Crystal record: InSbOF5 (C2/m)

The starting structure is that of Sn2OF5 (C2/m), with Sn replaced by equal parts of In and Sb in one ordered arrangement.

Structure relaxed by PBEsol in the program Quantum ESPRESSO. Also run on that structure: the hybrid HSE06@PBE (GPAW). Relaxed separately: the machine-learned potential SevenNet-0.

Computing times, on virtual CPUs of a shared server
Method | k-points | One run
PBEsol (Quantum ESPRESSO) | 4×4×3 | 2.6 min on 6 CPUs
HSE06@PBE (GPAW) | 3×3×2 | not given
SevenNet-0 | n/a | under 1 s on 1 CPU
One run is the wall time to compute the 16-atom cell from scratch, at fixed geometry with those k-points, plus any analysis of its bands, orbitals and charges, which differs between methods.

Property | Method and value
Band gap (eV) | PBEsol gives 0.57, HSE06@PBE gives 1.33
Formation energy (eV/atom) | PBEsol gives −2.091, SevenNet-0 gives −2.122
Volume per atom (Å³) | PBEsol gives 15.85, SevenNet-0 gives 15.81
Bulk modulus (GPa) | SevenNet-0 gives 23
Harmonic-mean electron mass (m_e) | PBEsol gives 0.383

In PBEsol the gap is indirect; the valence edge is mainly In s; the conduction edge is mainly Sb s and F p. Local-orbital PBEsol in the program SIESTA disagrees on the band gap, giving 0.00 eV.

At 0 K, SevenNet-0 finds no imaginary vibration in a supercell of 64 atoms.

The crystal is monoclinic (C2/m). Its primitive cell in extended XYZ format, in Å:
16
Lattice="-1.908 -3.5341 -4.2774 -1.908 3.5341 -4.2774 8.3785 0 -0.0179" pbc="T T T"
O 2.281 2.244 -4.286
O 2.281 -2.244 -4.286
F 6.282 0 -1.51
F -1.719 0 -7.063
F 3.179 0 -2.269
F 1.384 0 -6.304
F 0.479 0 -3.492
F 4.083 0 -5.08
F -0.469 -2.148 -5.062
F 5.031 -2.148 -3.511
F 5.031 2.148 -3.511
F -0.469 2.148 -5.062
In -1.908 0 -4.277
In 2.281 0 -4.286
Sb 1.892 0 -8.242
Sb 2.671 0 -0.331

Sb has 4 F at 1.91 to 2.00 and 2 O at 2.02 Å.